Relaxed structures: Ni8Cu

Films of Ni8Cu with (110) faces were cut to different thicknesses. Each has the bulk's composition, and bare surfaces. Indices refer to the conventional cell of the ordered crystal (I4/mmm). On the cubic axes of the simpler crystal in which Ni and Cu aren't told apart, (110) is of the type {100}. The in-plane lattice was held at the bulk's, and all atoms relaxed.

The (110) surface of Ni8Cu (I4/mmm), 5.2 Å film, spin-polarized, relaxed in r2SCAN:
9
Lattice="5.5189 0.0012 0 -1.1015 3.307 0 0 0 16.5096" pbc="T T F"
Ni 0 0 6.54
Ni 3.304 1.1 6.556
Ni 1.113 2.208 6.556
Ni 1.659 0.553 8.255
Cu -0.551 1.654 8.255
Ni 2.758 2.756 8.255
Ni 0 0 9.969
Ni 3.304 1.1 9.954
Ni 1.113 2.208 9.954

The (110) surface of Ni8Cu (I4/mmm), 5.2 Å film, spin-polarized, relaxed in PBEsol:
9
Lattice="5.4915 -0.0016 0 -1.0977 3.2956 0 0 0 16.5096" pbc="T T F"
Ni 0 0 6.549
Ni 3.284 1.094 6.562
Ni 1.109 2.2 6.562
Ni 1.649 0.549 8.255
Cu -0.549 1.648 8.255
Ni 2.745 2.745 8.255
Ni 3.284 1.094 9.948
Ni 1.109 2.2 9.948
Ni 0 0 9.961

The (110) surface of Ni8Cu (I4/mmm), 10.4 Å film, spin-polarized, relaxed in r2SCAN:
18
Lattice="5.5189 0.0012 0 -1.1015 3.307 0 0 0 21.7215" pbc="T T F"
Ni 0 0 6.533
Ni 3.315 1.104 6.55
Ni 1.103 2.204 6.55
Ni 1.666 0.555 8.213
Ni 2.752 2.754 8.213
Cu -0.551 1.654 8.268
Ni 0 0 10.015
Ni 3.293 1.097 9.999
Ni 1.124 2.211 9.999
Ni 1.675 0.558 11.723
Ni -0.551 1.654 11.707
Ni 2.742 2.75 11.723
Cu 0 0 13.453
Ni 3.303 1.1 13.508
Ni 1.115 2.208 13.508
Ni 1.654 0.551 15.171
Ni -0.551 1.654 15.188
Ni 2.764 2.757 15.171

The (110) surface of Ni8Cu (I4/mmm), 10.4 Å film, spin-polarized, relaxed in PBEsol:
18
Lattice="5.4915 -0.0016 0 -1.0977 3.2956 0 0 0 21.7215" pbc="T T F"
Ni 0 0 6.552
Ni 3.289 1.096 6.56
Ni 1.104 2.198 6.56
Ni 1.657 0.552 8.232
Ni 2.737 2.742 8.232
Cu -0.549 1.648 8.262
Ni 0 0 10.01
Ni 3.283 1.094 9.998
Ni 1.11 2.2 9.998
Ni 1.659 0.553 11.724
Ni -0.549 1.648 11.711
Ni 2.735 2.741 11.724
Cu 0 0 13.459
Ni 3.286 1.094 13.49
Ni 1.108 2.2 13.49
Ni 1.653 0.551 15.162
Ni -0.549 1.648 15.169
Ni 2.741 2.743 15.162

The (110) surface of Ni8Cu (I4/mmm), 15.6 Å film, spin-polarized, relaxed in r2SCAN:
27
Lattice="5.5189 0.0012 0 -1.1015 3.307 0 0 0 26.9335" pbc="T T F"
Ni 0 0 6.525
Ni 3.314 1.104 6.543
Ni 1.103 2.204 6.543
Ni 1.668 0.556 8.205
Ni 2.75 2.753 8.205
Cu -0.551 1.654 8.258
Ni 0 0 10.004
Ni 3.298 1.098 9.99
Ni 1.119 2.21 9.99
Ni 1.666 0.555 11.716
Ni -0.551 1.654 11.697
Ni 2.751 2.753 11.716
Cu 0 0 13.467
Ni 3.291 1.096 13.467
Ni 1.126 2.212 13.467
Ni 1.666 0.555 15.217
Ni -0.551 1.654 15.237
Ni 2.751 2.753 15.217
Ni 0 0 16.929
Ni 3.298 1.098 16.943
Ni 1.119 2.21 16.943
Ni 1.668 0.556 18.729
Cu -0.551 1.654 18.675
Ni 2.75 2.753 18.729
Ni 0 0 20.409
Ni 3.314 1.104 20.391
Ni 1.103 2.204 20.391

The (110) surface of Ni8Cu (I4/mmm), 15.6 Å film, spin-polarized, relaxed in PBEsol:
27
Lattice="5.4915 -0.0016 0 -1.0977 3.2956 0 0 0 26.9335" pbc="T T F"
Ni 0 0 6.555
Ni 3.29 1.096 6.561
Ni 1.104 2.198 6.561
Ni 1.658 0.552 8.234
Ni 2.736 2.742 8.234
Cu -0.549 1.648 8.264
Ni 0 0 10.009
Ni 3.284 1.094 10
Ni 1.11 2.2 10
Ni 1.655 0.551 11.724
Ni -0.549 1.648 11.71
Ni 2.739 2.743 11.724
Cu 0 0 13.467
Ni 3.281 1.093 13.467
Ni 1.113 2.201 13.467
Ni 1.655 0.551 15.209
Ni -0.549 1.648 15.223
Ni 2.739 2.743 15.209
Ni 0 0 16.924
Ni 3.284 1.094 16.934
Ni 1.11 2.2 16.934
Ni 1.658 0.552 18.699
Cu -0.549 1.648 18.67
Ni 2.736 2.742 18.699
Ni 0 0 20.379
Ni 3.29 1.096 20.372
Ni 1.104 2.198 20.372

The (110) surface of Ni8Cu (I4/mmm), 20.8 Å film, spin-polarized, relaxed in r2SCAN:
36
Lattice="5.5189 0.0012 0 -1.1015 3.307 0 0 0 32.1455" pbc="T T F"
Ni 0 0 6.511
Ni 3.315 1.104 6.529
Ni 1.103 2.204 6.529
Ni 1.668 0.556 8.192
Cu -0.551 1.654 8.245
Ni 2.749 2.753 8.192
Ni 0 0 9.992
Ni 3.298 1.099 9.978
Ni 1.119 2.21 9.978
Ni 1.667 0.555 11.704
Ni -0.551 1.654 11.685
Ni 2.751 2.753 11.704
Cu 0 0 13.455
Ni 3.29 1.096 13.456
Ni 1.128 2.213 13.456
Ni 1.663 0.554 15.208
Ni -0.551 1.654 15.225
Ni 2.754 2.754 15.208
Ni 0 0 16.921
Ni 3.305 1.101 16.937
Ni 1.113 2.207 16.937
Ni 1.678 0.559 18.689
Cu -0.551 1.654 18.691
Ni 2.739 2.749 18.689
Ni 3.302 1.1 20.441
Ni 1.116 2.209 20.441
Ni 0 0 20.461
Ni 1.67 0.556 22.168
Ni -0.551 1.654 22.153
Ni 2.748 2.752 22.168
Cu 0 0 23.901
Ni 3.3 1.099 23.954
Ni 1.118 2.209 23.954
Ni 1.654 0.551 25.616
Ni -0.551 1.654 25.635
Ni 2.764 2.757 25.616

The (110) surface of Ni8Cu (I4/mmm), 20.8 Å film, spin-polarized, relaxed in PBEsol:
36
Lattice="5.4915 -0.0016 0 -1.0977 3.2956 0 0 0 32.1455" pbc="T T F"
Ni 0 0 6.555
Ni 3.29 1.096 6.561
Ni 1.104 2.198 6.561
Ni 1.658 0.552 8.234
Ni 2.736 2.742 8.234
Cu -0.549 1.648 8.264
Ni 0 0 10.01
Ni 3.284 1.094 9.999
Ni 1.11 2.2 9.999
Ni 1.655 0.551 11.724
Ni -0.549 1.648 11.71
Ni 2.739 2.743 11.724
Cu 0 0 13.466
Ni 3.279 1.092 13.468
Ni 1.114 2.202 13.468
Ni 1.654 0.551 15.211
Ni -0.549 1.648 15.221
Ni 2.74 2.743 15.211
Ni 0 0 16.924
Ni 3.289 1.095 16.935
Ni 1.105 2.199 16.935
Ni 1.663 0.554 18.678
Cu -0.549 1.648 18.679
Ni 2.731 2.74 18.678
Ni 0 0 20.435
Ni 3.288 1.095 20.422
Ni 1.106 2.199 20.422
Ni 1.659 0.552 22.146
Ni -0.549 1.648 22.136
Ni 2.735 2.742 22.146
Cu 0 0 23.882
Ni 3.285 1.094 23.911
Ni 1.109 2.2 23.911
Ni 1.653 0.551 25.585
Ni -0.549 1.648 25.591
Ni 2.741 2.744 25.585
